Relaxed structures: Sr3CuFe2O6

The amount of As in Sr3CuFe2O6 was varied, by putting it in place of one O atom (site 1 of 4) in cells of 24 and 12 atoms. In each cell the atoms and the lattice relaxed.

As substituting for O (site 1 of 4) in Sr3CuFe2O6 (Pmmm), 16.7% As, spin-polarized, relaxed in PBEsol (VASP):
12
Lattice="3.4036 0 0 0 3.8981 0 0 0 13.7522" pbc="T T T"
O 0 0 0.624
Sr 1.702 1.949 0.662
O 0 1.949 2.511
Fe 0 0 2.572
O 0 0 4.423
Sr 1.702 1.949 4.54
Cu 0 0 6.414
O 0 1.949 6.41
O 0 0 8.275
Sr 1.702 1.949 8.399
As 0 1.949 11.399
Fe 0 0 12.533
